Trigonal LiZn2Mn3O8 from first principles

LiZn2Mn3O8 was built from LiMg2Mn3O8 (R3m) by replacing Mg by Zn.

The geometry is from PBEsol (VASP, 520 eV cutoff) under symmetry constraints. Values from the machine-learned potential MACE-MPA-0 follow a separate relaxation.

Computing times, on virtual CPUs of a shared server
Method | k-points | One run
PBEsol (VASP) | 7×7×7 | 3.3 min on 6 CPUs
MACE-MPA-0 | n/a | under 1 s on 1 CPU
One run is the wall time to compute the 14-atom cell from scratch, at fixed geometry with those k-points, plus any analysis of its bands, orbitals and charges, which differs between methods.

A machine-learned potential finds that this structure, once disturbed, distorts and gains at least 15 meV per atom. The density of states is a broadened average over interpolated bands, and can be 20% or more from the value at the Fermi level itself. PBEsol often misses the gap of magnetic compounds like this one. The formation energy's elemental references include antiferromagnetic fcc Mn. Bulk LiZn2Mn3O8 was computed with parallel spins. At its relaxed geometry under PBEsol, one antiparallel start ends about 40 meV per magnetic atom higher, and no other order was tried.

The crystal is trigonal (R3m). Its primitive cell in POSCAR format:
LiZn2Mn3O8
1.0
2.8607 1.6516 4.8818
-2.8607 1.6516 4.8818
0 -3.3032 4.8818
Li O Zn Mn
1 8 2 3
Direct
0.1198 0.1198 0.1198
0.7391 0.7391 0.7391
0.7476 0.7476 0.2885
0.7476 0.2885 0.7476
0.2885 0.7476 0.7476
0.2502 0.7128 0.2502
0.7128 0.2502 0.2502
0.2502 0.2502 0.7128
0.264 0.264 0.264
0.8774 0.8774 0.8774
0.4993 0.4993 0.4993
0.0062 0.4986 0.4986
0.4986 0.0062 0.4986
0.4986 0.4986 0.0062

At 0 K, MACE-MPA-0 finds it unstable, with imaginary vibration at the zone centre (down to 55i cm⁻¹).

Property | PBEsol | MACE-MPA-0
Formation energy (eV/atom) | −1.765 | n/a
Spin moment per atom (μB) | 0.57 | n/a
Volume per atom (Å³) | 9.89 | 10.75
Density of states within 0.4 eV of E_F (states/eV per atom) | 0.24 | n/a

It has no band gap in PBEsol, and the states at the Fermi level are mainly Mn d.